Cubic Y4PS3 from first principles

Y4PS3 was modelled from YS (Fm-3m) by replacing 25% of the S by P in an ordered pattern.

VASP relaxed the cell in PBE, with PBE PAW potentials (P, S, Y_sv), a 450 eV cutoff, Gaussian smearing of 0.1 eV. A copy was also relaxed with the machine-learned potential SevenNet-0 and LDA (GPAW).

Computing times, on virtual CPUs of a shared server
Method | k-points | One run
PBE (VASP) | 7×7×7 | not given
LDA (GPAW) | 7×7×7 | 2.2 min on 2 CPUs
SevenNet-0 | n/a | under 1 s on 1 CPU
One run is the wall time to compute the 8-atom cell from scratch, at fixed geometry with those k-points, plus any analysis of its bands, orbitals and charges, which differs between methods.

The density of states is a broadened average over interpolated bands, and can be 20% or more from the value at the Fermi level itself. The formation energy's elemental references include orthorhombic P and the S8 molecule.

The crystal is cubic (Pm-3m). Its primitive cell in extended XYZ format, in Å:
8
Lattice="-5.5614 0 0 0 0 5.5614 0 5.5614 0" pbc="T T T"
P 0 0 0
S 0 2.781 2.781
S -2.781 2.781 0
S -2.781 0 2.781
Y -2.781 2.781 2.781
Y -2.781 0 0
Y 0 0 2.781
Y 0 2.781 0

Property | PBE | SevenNet-0 | LDA
Formation energy (eV/atom) | −1.973 | −1.980 | −2.203
Volume per atom (Å³) | 21.50 | 21.63 | 20.20
Bulk modulus (GPa) | 93 | 91 | n/a
Density of states within 0.4 eV of E_F (states/eV per atom) | 0.37 | n/a | 0.35
Shear modulus (GPa) | 55 | 35 | n/a

It has no band gap in PBE, and the states at the Fermi level are mainly Y d.

At 0 K, PBE finds no imaginary vibration at the zone centre.